Relaxed structures: Y4RuCu3

In Y4RuCu3, every Cu atom was replaced by Ni, Zn or Ag. Each began in the structure of Y4RuCu3, and the atoms and the lattice relaxed within its symmetry.

Y4RuCu3 (P4/mmm), relaxed in rev-vdW-DF2 (VASP):
{"group": "P4/mmm", "cell": {"a": 3.42, "c": 13.853}, "sites": [["Cu", "1d", 0.5, 0.5, 0.5], ["Cu", "2h", 0.5, 0.5, 0.2495], ["Ru", "1c", 0.5, 0.5, 0], ["Y", "2g", 0, 0, 0.1195], ["Y", "2g", 0, 0, 0.3731]]}

Y4RuCu3 (P4/mmm), relaxed in r2SCAN-L (VASP):
{"group": "P4/mmm", "cell": {"a": 3.446, "c": 13.882}, "sites": [["Cu", "1d", 0.5, 0.5, 0.5], ["Cu", "2h", 0.5, 0.5, 0.2498], ["Ru", "1c", 0.5, 0.5, 0], ["Y", "2g", 0, 0, 0.1198], ["Y", "2g", 0, 0, 0.3733]]}

Y4RuCu3 (P4/mmm), relaxed in r2SCAN+rVV10 (our DFT code):
{"group": "P4/mmm", "cell": {"a": 3.423, "c": 13.798}, "sites": [["Cu", "1d", 0.5, 0.5, 0.5], ["Cu", "2h", 0.5, 0.5, 0.2489], ["Ru", "1c", 0.5, 0.5, 0], ["Y", "2g", 0, 0, 0.1198], ["Y", "2g", 0, 0, 0.3732]]}

Y4RuCu3 (P4/mmm), relaxed in HSE06 (our DFT code):
{"group": "P4/mmm", "cell": {"a": 3.451, "c": 14.009}, "sites": [["Cu", "1d", 0.5, 0.5, 0.5], ["Cu", "2h", 0.5, 0.5, 0.2491], ["Ru", "1c", 0.5, 0.5, 0], ["Y", "2g", 0, 0, 0.1169], ["Y", "2g", 0, 0, 0.3747]]}

Y4RuCu3 (P4/mmm), relaxed in LDA (SIESTA):
{"group": "P4/mmm", "cell": {"a": 3.345, "c": 13.513}, "sites": [["Cu", "1d", 0.5, 0.5, 0.5], ["Cu", "2h", 0.5, 0.5, 0.2503], ["Ru", "1c", 0.5, 0.5, 0], ["Y", "2g", 0, 0, 0.1213], ["Y", "2g", 0, 0, 0.3737]]}

Y4RuNi3 (P4/mmm), relaxed in rev-vdW-DF2 (VASP):
{"group": "P4/mmm", "cell": {"a": 3.361, "c": 13.475}, "sites": [["Ni", "1d", 0.5, 0.5, 0.5], ["Ni", "2h", 0.5, 0.5, 0.2528], ["Ru", "1c", 0.5, 0.5, 0], ["Y", "2g", 0, 0, 0.1244], ["Y", "2g", 0, 0, 0.3751]]}

Y4RuNi3 (P4/mmm), relaxed in r2SCAN-L (VASP):
{"group": "P4/mmm", "cell": {"a": 3.382, "c": 13.524}, "sites": [["Ni", "1d", 0.5, 0.5, 0.5], ["Ni", "2h", 0.5, 0.5, 0.2527], ["Ru", "1c", 0.5, 0.5, 0], ["Y", "2g", 0, 0, 0.1246], ["Y", "2g", 0, 0, 0.3752]]}

Y4RuNi3 (P4/mmm), relaxed in HSE06 (our DFT code):
{"group": "P4/mmm", "cell": {"a": 3.383, "c": 13.446}, "sites": [["Ni", "1d", 0.5, 0.5, 0.5], ["Ni", "2h", 0.5, 0.5, 0.2523], ["Ru", "1c", 0.5, 0.5, 0], ["Y", "2g", 0, 0, 0.1237], ["Y", "2g", 0, 0, 0.3754]]}

Y4RuZn3 (P4/mmm), relaxed in PBEsol (our DFT code):
{"group": "P4/mmm", "cell": {"a": 3.472, "c": 13.993}, "sites": [["Ru", "1c", 0.5, 0.5, 0], ["Y", "2g", 0, 0, 0.1148], ["Y", "2g", 0, 0, 0.3721], ["Zn", "1d", 0.5, 0.5, 0.5], ["Zn", "2h", 0.5, 0.5, 0.2463]]}

Y4RuZn3 (P4/mmm), relaxed in rev-vdW-DF2 (VASP):
{"group": "P4/mmm", "cell": {"a": 3.496, "c": 14.097}, "sites": [["Ru", "1c", 0.5, 0.5, 0], ["Y", "2g", 0, 0, 0.1147], ["Y", "2g", 0, 0, 0.3721], ["Zn", "1d", 0.5, 0.5, 0.5], ["Zn", "2h", 0.5, 0.5, 0.2463]]}

Y4RuZn3 (P4/mmm), relaxed in r2SCAN-L (VASP):
{"group": "P4/mmm", "cell": {"a": 3.519, "c": 14.109}, "sites": [["Ru", "1c", 0.5, 0.5, 0], ["Y", "2g", 0, 0, 0.1153], ["Y", "2g", 0, 0, 0.3719], ["Zn", "1d", 0.5, 0.5, 0.5], ["Zn", "2h", 0.5, 0.5, 0.2459]]}

Y4RuZn3 (P4/mmm), relaxed in r2SCAN+rVV10 (our DFT code):
{"group": "P4/mmm", "cell": {"a": 3.499, "c": 14.099}, "sites": [["Ru", "1c", 0.5, 0.5, 0], ["Y", "2g", 0, 0, 0.1148], ["Y", "2g", 0, 0, 0.3716], ["Zn", "1d", 0.5, 0.5, 0.5], ["Zn", "2h", 0.5, 0.5, 0.2456]]}

Y4RuZn3 (P4/mmm), relaxed in HSE06 (our DFT code):
{"group": "P4/mmm", "cell": {"a": 3.514, "c": 14.373}, "sites": [["Ru", "1c", 0.5, 0.5, 0], ["Y", "2g", 0, 0, 0.1122], ["Y", "2g", 0, 0, 0.3733], ["Zn", "1d", 0.5, 0.5, 0.5], ["Zn", "2h", 0.5, 0.5, 0.2458]]}

Y4RuAg3 (P4/mmm), relaxed in PBEsol (our DFT code):
{"group": "P4/mmm", "cell": {"a": 3.476, "c": 14.503}, "sites": [["Ag", "1d", 0.5, 0.5, 0.5], ["Ag", "2h", 0.5, 0.5, 0.2439], ["Ru", "1c", 0.5, 0.5, 0], ["Y", "2g", 0, 0, 0.1114], ["Y", "2g", 0, 0, 0.3711]]}

Y4RuAg3 (P4/mmm), relaxed in rev-vdW-DF2 (VASP):
{"group": "P4/mmm", "cell": {"a": 3.498, "c": 14.589}, "sites": [["Ag", "1d", 0.5, 0.5, 0.5], ["Ag", "2h", 0.5, 0.5, 0.244], ["Ru", "1c", 0.5, 0.5, 0], ["Y", "2g", 0, 0, 0.1114], ["Y", "2g", 0, 0, 0.3711]]}

Y4RuAg3 (P4/mmm), relaxed in r2SCAN-L (VASP):
{"group": "P4/mmm", "cell": {"a": 3.527, "c": 14.697}, "sites": [["Ag", "1d", 0.5, 0.5, 0.5], ["Ag", "2h", 0.5, 0.5, 0.2443], ["Ru", "1c", 0.5, 0.5, 0], ["Y", "2g", 0, 0, 0.111], ["Y", "2g", 0, 0, 0.3713]]}

Y4RuAg3 (P4/mmm), relaxed in r2SCAN+rVV10 (our DFT code):
{"group": "P4/mmm", "cell": {"a": 3.506, "c": 14.556}, "sites": [["Ag", "1d", 0.5, 0.5, 0.5], ["Ag", "2h", 0.5, 0.5, 0.2439], ["Ru", "1c", 0.5, 0.5, 0], ["Y", "2g", 0, 0, 0.1116], ["Y", "2g", 0, 0, 0.3712]]}

Y4RuAg3 (P4/mmm), relaxed in HSE06 (our DFT code):
{"group": "P4/mmm", "cell": {"a": 3.523, "c": 14.806}, "sites": [["Ag", "1d", 0.5, 0.5, 0.5], ["Ag", "2h", 0.5, 0.5, 0.2443], ["Ru", "1c", 0.5, 0.5, 0], ["Y", "2g", 0, 0, 0.1093], ["Y", "2g", 0, 0, 0.3734]]}

Y4RuAg3 (P4/mmm), relaxed in LDA (SIESTA):
{"group": "P4/mmm", "cell": {"a": 3.435, "c": 14.288}, "sites": [["Ag", "1d", 0.5, 0.5, 0.5], ["Ag", "2h", 0.5, 0.5, 0.2442], ["Ru", "1c", 0.5, 0.5, 0], ["Y", "2g", 0, 0, 0.1125], ["Y", "2g", 0, 0, 0.3713]]}

Y4RuZn3 (P4/mmm), held on the lattice of Y4RuCu3, relaxed in r2SCAN (our DFT code):
{"group": "P4/mmm", "cell": {"a": 3.438, "c": 13.862}, "sites": [["Ru", "1c", 0.5, 0.5, 0], ["Y", "2g", 0, 0, 0.116], ["Y", "2g", 0, 0, 0.3719], ["Zn", "1d", 0.5, 0.5, 0.5], ["Zn", "2h", 0.5, 0.5, 0.2461]]}

Y4RuZn3 (P4/mmm), held on the lattice of Y4RuCu3, relaxed in PBEsol (our DFT code):
{"group": "P4/mmm", "cell": {"a": 3.396, "c": 13.741}, "sites": [["Ru", "1c", 0.5, 0.5, 0], ["Y", "2g", 0, 0, 0.1162], ["Y", "2g", 0, 0, 0.3724], ["Zn", "1d", 0.5, 0.5, 0.5], ["Zn", "2h", 0.5, 0.5, 0.2466]]}

Y4RuZn3 (P4/mmm), held on the lattice of Y4RuCu3, relaxed in rev-vdW-DF2 (VASP):
{"group": "P4/mmm", "cell": {"a": 3.42, "c": 13.852}, "sites": [["Ru", "1c", 0.5, 0.5, 0], ["Y", "2g", 0, 0, 0.1161], ["Y", "2g", 0, 0, 0.3724], ["Zn", "1d", 0.5, 0.5, 0.5], ["Zn", "2h", 0.5, 0.5, 0.2466]]}

Y4RuZn3 (P4/mmm), held on the lattice of Y4RuCu3, relaxed in r2SCAN-L (VASP):
{"group": "P4/mmm", "cell": {"a": 3.446, "c": 13.882}, "sites": [["Ru", "1c", 0.5, 0.5, 0], ["Y", "2g", 0, 0, 0.1166], ["Y", "2g", 0, 0, 0.3722], ["Zn", "1d", 0.5, 0.5, 0.5], ["Zn", "2h", 0.5, 0.5, 0.2466]]}

Y4RuZn3 (P4/mmm), held on the lattice of Y4RuCu3, relaxed in r2SCAN+rVV10 (our DFT code):
{"group": "P4/mmm", "cell": {"a": 3.423, "c": 13.798}, "sites": [["Ru", "1c", 0.5, 0.5, 0], ["Y", "2g", 0, 0, 0.1163], ["Y", "2g", 0, 0, 0.372], ["Zn", "1d", 0.5, 0.5, 0.5], ["Zn", "2h", 0.5, 0.5, 0.246]]}

Y4RuZn3 (P4/mmm), held on the lattice of Y4RuCu3, relaxed in HSE06 (our DFT code):
{"group": "P4/mmm", "cell": {"a": 3.451, "c": 14.01}, "sites": [["Ru", "1c", 0.5, 0.5, 0], ["Y", "2g", 0, 0, 0.1141], ["Y", "2g", 0, 0, 0.3738], ["Zn", "1d", 0.5, 0.5, 0.5], ["Zn", "2h", 0.5, 0.5, 0.2463]]}
